Relaxed structures: Rb3YI6

In Rb3YI6, a fraction x of the Rb atoms was replaced by K. Every composition used one cell of 10 atoms with 3 of these sites, and the atoms and the lattice relaxed.

Rb3YI6 (R-3), relaxed in HSE06 (our DFT code):
{"group": "R-3", "cell": {"a": 9.196, "c": 21.461}, "sites": [["I", "18f", 0.0364, 0.2852, 0.582], ["Rb", "3a", 0, 0, 0], ["Rb", "6c", 0, 0, 0.2821], ["Y", "3b", 0, 0, 0.5]]}

Rb3YI6 (R-3), relaxed in PBEsol+D3(BJ)-ATM (our DFT code) (doubtful: it relaxed to a cell whose proportions differ from the given one's by over 8%):
{"group": "R-3", "cell": {"a": 8.995, "c": 19.355}, "sites": [["I", "18f", 0.0362, 0.2882, 0.5877], ["Rb", "3a", 0, 0, 0], ["Rb", "6c", 0, 0, 0.2649], ["Y", "3b", 0, 0, 0.5]]}

Rb3YI6 (R-3), relaxed in LAK (VASP):
{"group": "R-3", "cell": {"a": 9.198, "c": 20.93}, "sites": [["I", "18f", 0.0382, 0.2893, 0.5844], ["Rb", "3a", 0, 0, 0], ["Rb", "6c", 0, 0, 0.2762], ["Y", "3b", 0, 0, 0.5]]}

Rb3YI6 (R-3), relaxed in rMS-RPBEl (VASP):
{"group": "R-3", "cell": {"a": 9.491, "c": 22.445}, "sites": [["I", "18f", 0.0363, 0.2803, 0.5795], ["Rb", "3a", 0, 0, 0], ["Rb", "6c", 0, 0, 0.2842], ["Y", "3b", 0, 0, 0.5]]}

Rb3YI6 (R-3), relaxed in TPSSh (VASP):
{"group": "R-3", "cell": {"a": 9.266, "c": 21.71}, "sites": [["I", "18f", 0.0352, 0.2832, 0.5815], ["Rb", "3a", 0, 0, 0], ["Rb", "6c", 0, 0, 0.2843], ["Y", "3b", 0, 0, 0.5]]}

KRb2YI6 (R-3), relaxed in PBEsol (VASP):
{"group": "R-3", "cell": {"a": 8.945, "c": 20.474}, "sites": [["I", "18f", 0.0384, 0.421, 0.2515], ["K", "3a", 0, 0, 0], ["Rb", "6c", 0, 0, 0.2749], ["Y", "3b", 0, 0, 0.5]]}

KRb2YI6 (R-3), relaxed in r2SCAN (our DFT code):
{"group": "R-3", "cell": {"a": 9.029, "c": 20.892}, "sites": [["I", "18f", 0.0361, 0.4222, 0.2505], ["K", "3a", 0, 0, 0], ["Rb", "6c", 0, 0, 0.2744], ["Y", "3b", 0, 0, 0.5]]}

KRb2YI6 (R-3), relaxed in PBEsol+D3(BJ)-ATM (our DFT code) (doubtful: it relaxed to a cell whose proportions differ from the given one's by over 8%):
{"group": "R-3", "cell": {"a": 8.843, "c": 19.208}, "sites": [["I", "18f", 0.0357, 0.4171, 0.2546], ["K", "3a", 0, 0, 0], ["Rb", "6c", 0, 0, 0.2597], ["Y", "3b", 0, 0, 0.5]]}

KRb2YI6 (R-3), relaxed in LAK (VASP):
{"group": "R-3", "cell": {"a": 9.028, "c": 20.779}, "sites": [["I", "18f", 0.0333, 0.419, 0.2513], ["K", "3a", 0, 0, 0], ["Rb", "6c", 0, 0, 0.2724], ["Y", "3b", 0, 0, 0.5]]}

KRb2YI6 (R-3), relaxed in rMS-RPBEl (VASP):
{"group": "R-3", "cell": {"a": 9.344, "c": 22.183}, "sites": [["I", "18f", 0.0436, 0.4271, 0.2469], ["K", "3a", 0, 0, 0], ["Rb", "6c", 0, 0, 0.28], ["Y", "3b", 0, 0, 0.5]]}

KRb2YI6 (R-3), relaxed in TPSSh (VASP):
{"group": "R-3", "cell": {"a": 9.127, "c": 21.455}, "sites": [["I", "18f", 0.041, 0.4226, 0.2489], ["K", "3a", 0, 0, 0], ["Rb", "6c", 0, 0, 0.2805], ["Y", "3b", 0, 0, 0.5]]}

RbK2YI6 (R-3), relaxed in PBEsol (VASP):
{"group": "R-3", "cell": {"a": 8.924, "c": 20.903}, "sites": [["I", "18f", 0.0206, 0.2834, 0.5837], ["K", "6c", 0, 0, 0.2904], ["Rb", "3a", 0, 0, 0], ["Y", "3b", 0, 0, 0.5]]}

RbK2YI6 (R-3), relaxed in r2SCAN (our DFT code):
{"group": "R-3", "cell": {"a": 8.988, "c": 21.423}, "sites": [["I", "18f", 0.0202, 0.2848, 0.5826], ["K", "6c", 0, 0, 0.2925], ["Rb", "3a", 0, 0, 0], ["Y", "3b", 0, 0, 0.5]]}

RbK2YI6 (R-3), relaxed in rMS-RPBEl (VASP):
{"group": "R-3", "cell": {"a": 9.32, "c": 22.445}, "sites": [["I", "18f", 0.0175, 0.2765, 0.5799], ["K", "6c", 0, 0, 0.2944], ["Rb", "3a", 0, 0, 0], ["Y", "3b", 0, 0, 0.5]]}

RbK2YI6 (R-3), relaxed in TPSSh (VASP):
{"group": "R-3", "cell": {"a": 9.102, "c": 21.758}, "sites": [["I", "18f", 0.0178, 0.28, 0.5817], ["K", "6c", 0, 0, 0.294], ["Rb", "3a", 0, 0, 0], ["Y", "3b", 0, 0, 0.5]]}

K3YI6 (R-3), relaxed in PBEsol (VASP):
{"group": "R-3", "cell": {"a": 8.789, "c": 20.729}, "sites": [["I", "18f", 0.0328, 0.2932, 0.5841], ["K", "3a", 0, 0, 0], ["K", "6c", 0, 0, 0.2881], ["Y", "3b", 0, 0, 0.5]]}

K3YI6 (R-3), relaxed in r2SCAN (our DFT code):
{"group": "R-3", "cell": {"a": 8.843, "c": 21.243}, "sites": [["I", "18f", 0.0339, 0.2952, 0.5831], ["K", "3a", 0, 0, 0], ["K", "6c", 0, 0, 0.29], ["Y", "3b", 0, 0, 0.5]]}

K3YI6 (R-3), relaxed in LAK (VASP):
{"group": "R-3", "cell": {"a": 8.809, "c": 21.266}, "sites": [["I", "18f", 0.0338, 0.4019, 0.25], ["K", "3a", 0, 0, 0], ["K", "6c", 0, 0, 0.2897], ["Y", "3b", 0, 0, 0.5]]}

K3YI6 (R-3), relaxed in rMS-RPBEl (VASP):
{"group": "R-3", "cell": {"a": 9.181, "c": 22.243}, "sites": [["I", "18f", 0.0304, 0.2861, 0.5805], ["K", "3a", 0, 0, 0], ["K", "6c", 0, 0, 0.2918], ["Y", "3b", 0, 0, 0.5]]}

K3YI6 (R-3), relaxed in TPSSh (VASP):
{"group": "R-3", "cell": {"a": 8.968, "c": 21.554}, "sites": [["I", "18f", 0.0305, 0.2896, 0.5823], ["K", "3a", 0, 0, 0], ["K", "6c", 0, 0, 0.2915], ["Y", "3b", 0, 0, 0.5]]}
